Relaxed structures: TaCo3

Shear strain was applied to TaCo3 between [001] and [110]. The strain is the decrease of the right angle between them, in hundredths of a radian. Only the atoms relaxed in the strained cells.

TaCo3 (Pm-3m), relaxed in MS0 (VASP):
{"group": "Pm-3m", "cell": {"a": 3.584}, "sites": [["Co", "3c", 0, 0.5, 0.5], ["Ta", "1a", 0, 0, 0]]}

TaCo3 (Pm-3m), relaxed in rSCAN (VASP):
{"group": "Pm-3m", "cell": {"a": 3.599}, "sites": [["Co", "3c", 0, 0.5, 0.5], ["Ta", "1a", 0, 0, 0]]}

TaCo3 (Pm-3m), +0.75% shear strain between [001] and [110], relaxed in r2SCAN (VASP):
{"group": "C2/m", "cell": {"a": 5.095, "b": 5.095, "c": 3.602, "beta": 90.43}, "sites": [["Co", "2b", 0, 0.5, 0], ["Co", "4f", 0.25, 0.25, 0.5], ["Ta", "2a", 0, 0, 0]]}

TaCo3 (Pm-3m), +0.75% shear strain between [001] and [110], relaxed in PBEsol (VASP):
{"group": "C2/m", "cell": {"a": 5.074, "b": 5.074, "c": 3.588, "beta": 90.43}, "sites": [["Co", "2b", 0, 0.5, 0], ["Co", "4f", 0.25, 0.25, 0.5], ["Ta", "2a", 0, 0, 0]]}

TaCo3 (Pm-3m), +0.75% shear strain between [001] and [110], relaxed in rSCAN (VASP):
{"group": "C2/m", "cell": {"a": 5.09, "b": 5.09, "c": 3.599, "beta": 90.43}, "sites": [["Co", "2b", 0, 0.5, 0], ["Co", "4f", 0.25, 0.25, 0.5], ["Ta", "2a", 0, 0, 0]]}

TaCo3 (Pm-3m), +1.5% shear strain between [001] and [110], relaxed in r2SCAN (VASP):
{"group": "C2/m", "cell": {"a": 5.095, "b": 5.095, "c": 3.603, "beta": 90.86}, "sites": [["Co", "2b", 0, 0.5, 0], ["Co", "4f", 0.25, 0.25, 0.5], ["Ta", "2a", 0, 0, 0]]}

TaCo3 (Pm-3m), +1.5% shear strain between [001] and [110], relaxed in PBEsol (VASP):
{"group": "C2/m", "cell": {"a": 5.074, "b": 5.074, "c": 3.588, "beta": 90.86}, "sites": [["Co", "2b", 0, 0.5, 0], ["Co", "4f", 0.25, 0.25, 0.5], ["Ta", "2a", 0, 0, 0]]}

TaCo3 (Pm-3m), +1.5% shear strain between [001] and [110], relaxed in MS0 (VASP):
{"group": "C2/m", "cell": {"a": 5.069, "b": 5.068, "c": 3.584, "beta": 90.86}, "sites": [["Co", "2b", 0, 0.5, 0], ["Co", "4f", 0.25, 0.25, 0.5], ["Ta", "2a", 0, 0, 0]]}

TaCo3 (Pm-3m), +1.5% shear strain between [001] and [110], relaxed in rSCAN (VASP):
{"group": "C2/m", "cell": {"a": 5.09, "b": 5.09, "c": 3.599, "beta": 90.86}, "sites": [["Co", "2b", 0, 0.5, 0], ["Co", "4f", 0.25, 0.25, 0.5], ["Ta", "2a", 0, 0, 0]]}

TaCo3 (Pm-3m), +2.25% shear strain between [001] and [110], relaxed in r2SCAN (VASP):
{"group": "C2/m", "cell": {"a": 5.095, "b": 5.095, "c": 3.603, "beta": 91.29}, "sites": [["Co", "2b", 0, 0.5, 0], ["Co", "4f", 0.25, 0.25, 0.5], ["Ta", "2a", 0, 0, 0]]}

TaCo3 (Pm-3m), +2.25% shear strain between [001] and [110], relaxed in rSCAN (VASP):
{"group": "C2/m", "cell": {"a": 5.09, "b": 5.09, "c": 3.599, "beta": 91.29}, "sites": [["Co", "2b", 0, 0.5, 0], ["Co", "4f", 0.25, 0.25, 0.5], ["Ta", "2a", 0, 0, 0]]}
